Relaxed structures: HfNbTi2O8

Hydrostatic pressure was applied to HfNbTi2O8. The atoms and the lattice relaxed at each pressure.

HfNbTi2O8 (Pmmm), relaxed in rev-vdW-DF2 (CP2K):
{"group": "Pmmm", "cell": {"a": 3.062, "b": 6.667, "c": 6.698}, "sites": [["Hf", "1h", 0.5, 0.5, 0.5], ["Nb", "1b", 0.5, 0, 0], ["O", "2o", 0.5, 0.304, 0], ["O", "2p", 0.5, 0.1883, 0.5], ["O", "2q", 0, 0, 0.2014], ["O", "2r", 0, 0.5, 0.2957], ["Ti", "1c", 0, 0, 0.5], ["Ti", "1e", 0, 0.5, 0]]}

HfNbTi2O8 (Pmmm), at 4 GPa, relaxed in r2SCAN (VASP):
{"group": "Pmmm", "cell": {"a": 3.038, "b": 6.61, "c": 6.639}, "sites": [["Hf", "1h", 0.5, 0.5, 0.5], ["Nb", "1b", 0.5, 0, 0], ["O", "2o", 0.5, 0.3028, 0], ["O", "2p", 0.5, 0.1884, 0.5], ["O", "2q", 0, 0, 0.2016], ["O", "2r", 0, 0.5, 0.2942], ["Ti", "1c", 0, 0, 0.5], ["Ti", "1e", 0, 0.5, 0]]}

HfNbTi2O8 (Pmmm), at 4 GPa, relaxed in PBEsol (GPAW):
{"group": "Pmmm", "cell": {"a": 3.025, "b": 6.605, "c": 6.643}, "sites": [["Hf", "1h", 0.5, 0.5, 0.5], ["Nb", "1b", 0.5, 0, 0], ["O", "2o", 0.5, 0.3022, 0], ["O", "2p", 0.5, 0.1875, 0.5], ["O", "2q", 0, 0, 0.2009], ["O", "2r", 0, 0.5, 0.2924], ["Ti", "1c", 0, 0, 0.5], ["Ti", "1e", 0, 0.5, 0]]}

HfNbTi2O8 (Pmmm), at 4 GPa, relaxed in rev-vdW-DF2 (CP2K):
{"group": "Pmmm", "cell": {"a": 3.049, "b": 6.623, "c": 6.653}, "sites": [["Hf", "1h", 0.5, 0.5, 0.5], ["Nb", "1b", 0.5, 0, 0], ["O", "2o", 0.5, 0.3041, 0], ["O", "2p", 0.5, 0.1887, 0.5], ["O", "2q", 0, 0, 0.2022], ["O", "2r", 0, 0.5, 0.2952], ["Ti", "1c", 0, 0, 0.5], ["Ti", "1e", 0, 0.5, 0]]}

HfNbTi2O8 (Pmmm), at 8 GPa, relaxed in r2SCAN (VASP):
{"group": "Pmmm", "cell": {"a": 3.026, "b": 6.573, "c": 6.601}, "sites": [["Hf", "1h", 0.5, 0.5, 0.5], ["Nb", "1b", 0.5, 0, 0], ["O", "2o", 0.5, 0.3029, 0], ["O", "2p", 0.5, 0.1887, 0.5], ["O", "2q", 0, 0, 0.2022], ["O", "2r", 0, 0.5, 0.2937], ["Ti", "1c", 0, 0, 0.5], ["Ti", "1e", 0, 0.5, 0]]}

HfNbTi2O8 (Pmmm), at 8 GPa, relaxed in PBEsol (GPAW):
{"group": "Pmmm", "cell": {"a": 3.013, "b": 6.567, "c": 6.603}, "sites": [["Hf", "1h", 0.5, 0.5, 0.5], ["Nb", "1b", 0.5, 0, 0], ["O", "2o", 0.5, 0.3023, 0], ["O", "2p", 0.5, 0.1877, 0.5], ["O", "2q", 0, 0, 0.2015], ["O", "2r", 0, 0.5, 0.292], ["Ti", "1c", 0, 0, 0.5], ["Ti", "1e", 0, 0.5, 0]]}

HfNbTi2O8 (Pmmm), at 8 GPa, relaxed in rev-vdW-DF2 (CP2K):
{"group": "Pmmm", "cell": {"a": 3.037, "b": 6.583, "c": 6.612}, "sites": [["Hf", "1h", 0.5, 0.5, 0.5], ["Nb", "1b", 0.5, 0, 0], ["O", "2o", 0.5, 0.3041, 0], ["O", "2p", 0.5, 0.189, 0.5], ["O", "2q", 0, 0, 0.2028], ["O", "2r", 0, 0.5, 0.2946], ["Ti", "1c", 0, 0, 0.5], ["Ti", "1e", 0, 0.5, 0]]}

HfNbTi2O8 (Pmmm), at 16 GPa, relaxed in r2SCAN (VASP):
{"group": "Pmmm", "cell": {"a": 3.005, "b": 6.505, "c": 6.533}, "sites": [["Hf", "1h", 0.5, 0.5, 0.5], ["Nb", "1b", 0.5, 0, 0], ["O", "2o", 0.5, 0.3031, 0], ["O", "2p", 0.5, 0.189, 0.5], ["O", "2q", 0, 0, 0.2032], ["O", "2r", 0, 0.5, 0.293], ["Ti", "1c", 0, 0, 0.5], ["Ti", "1e", 0, 0.5, 0]]}

HfNbTi2O8 (Pmmm), at 16 GPa, relaxed in PBEsol (GPAW):
{"group": "Pmmm", "cell": {"a": 2.992, "b": 6.498, "c": 6.533}, "sites": [["Hf", "1h", 0.5, 0.5, 0.5], ["Nb", "1b", 0.5, 0, 0], ["O", "2o", 0.5, 0.3024, 0], ["O", "2p", 0.5, 0.188, 0.5], ["O", "2q", 0, 0, 0.2025], ["O", "2r", 0, 0.5, 0.2913], ["Ti", "1c", 0, 0, 0.5], ["Ti", "1e", 0, 0.5, 0]]}

HfNbTi2O8 (Pmmm), at 16 GPa, relaxed in rev-vdW-DF2 (CP2K):
{"group": "Pmmm", "cell": {"a": 3.015, "b": 6.511, "c": 6.54}, "sites": [["Hf", "1h", 0.5, 0.5, 0.5], ["Nb", "1b", 0.5, 0, 0], ["O", "2o", 0.5, 0.3043, 0], ["O", "2p", 0.5, 0.1894, 0.5], ["O", "2q", 0, 0, 0.2039], ["O", "2r", 0, 0.5, 0.2939], ["Ti", "1c", 0, 0, 0.5], ["Ti", "1e", 0, 0.5, 0]]}
